Relaxed structures: LaAlGe

In LaAlGe, every La atom was replaced by Y, Nd or Sm. Each began in the structure of LaAlGe, and the atoms and the lattice relaxed within its symmetry.

YAlGe (I41md), relaxed in PBE (VASP):
{"group": "I4_1md", "cell": {"a": 4.153, "c": 14.679}, "sites": [["Al", "4a", 0, 0, 0.8326], ["Ge", "4a", 0, 0, 0.6679], ["Y", "4a", 0, 0, 0.2481]]}

NdAlGe (I41md), spin-polarized, relaxed in PBE (VASP):
{"group": "I4_1md", "cell": {"a": 4.313, "c": 14.764}, "sites": [["Al", "4a", 0, 0, 0.8325], ["Ge", "4a", 0, 0, 0.6663], ["Nd", "4a", 0, 0, 0.2497]]}

SmAlGe (I41md), spin-polarized, relaxed in PBE (VASP):
{"group": "I4_1md", "cell": {"a": 4.304, "c": 14.896}, "sites": [["Al", "4a", 0, 0, 0.8323], ["Ge", "4a", 0, 0, 0.6666], ["Sm", "4a", 0, 0, 0.2496]]}

YAlGe (I41md), held on the lattice of LaAlGe, relaxed in PBE (VASP):
{"group": "I4_1md", "cell": {"a": 4.37, "c": 14.858}, "sites": [["Al", "4a", 0, 0, 0.8332], ["Ge", "4a", 0, 0, 0.666], ["Y", "4a", 0, 0, 0.2493]]}
